BeCd4Zn3S8 (Pm)

BeCd4Zn3S8 was modelled from BeCd4Zn3Te8 (Pm; itself made from ZnTe by substitution) by replacing Te by S.

Our DFT code relaxed the cell in LDA, with our DFT code's soft PAW datasets, plane waves to 420 eV, Gaussian smearing of 0.02 eV. That geometry also served for the hybrid HSE06@PBE (GPAW). A copy was also relaxed with the machine-learned potential MACE-MPA-0+D3(BJ).

Computing times, on virtual CPUs of a shared Intel Xeon (Granite Rapids) server
Method | k-points | One run
LDA (our DFT code) | 4×7×2 | 3.8 min on 1 CPU
r2SCAN+D4 (our DFT code) | 4×7×2 | 2.1 min on 1 CPU
HSE06@PBE (GPAW) | 2×4×1 | not given
MACE-MPA-0+D3(BJ) | n/a | under 1 s on 1 CPU
One run is the wall time to compute the 16-atom cell from scratch, at fixed geometry with those k-points, plus any analysis of its bands, orbitals and charges, which differs between methods.

The formation energy's elemental references include the S8 molecule.

Monoclinic, Pm (No. 6), with a = 6.714 Å, b = 3.829 Å, c = 12.682 Å, β = 90.5°
Be 1b (0.166, 1/2, 0.0075)
Zn 1b (0.169, 1/2, 0.4913), 1a (0.327, 0, 0.2458), 1a (0.657, 0, 0.4970)
Cd 1b (0.845, 1/2, 0.2544), 1b (0.845, 1/2, 0.7476), 1a (0.666, 0, 0.9999), 1a (0.326, 0, 0.7618)
S 1b (0.181, 1/2, 0.1746), 1b (0.832, 1/2, 0.4488), 1b (0.176, 1/2, 0.6709), 1b (0.877, 1/2, 0.9436), 1a (0.648, 0, 0.1932), 1a (0.329, 0, 0.4290), 1a (0.657, 0, 0.6788), 1a (0.300, 0, 0.9559)

Property | Method and value
Band gap (eV) | LDA gives 1.48, HSE06@PBE gives 2.74
Formation energy (eV/atom) | LDA gives −0.785, MACE-MPA-0+D3(BJ) gives −0.757
Volume per atom (Å³) | LDA gives 20.37, MACE-MPA-0+D3(BJ) gives 21.38
Bulk modulus (GPa) | MACE-MPA-0+D3(BJ) gives 66

In LDA the gap is direct; the valence edge is mainly S p; the conduction edge is mainly Cd s, S s and Zn s.

At 0 K, MACE-MPA-0+D3(BJ) finds no imaginary vibration in a supercell of 64 atoms.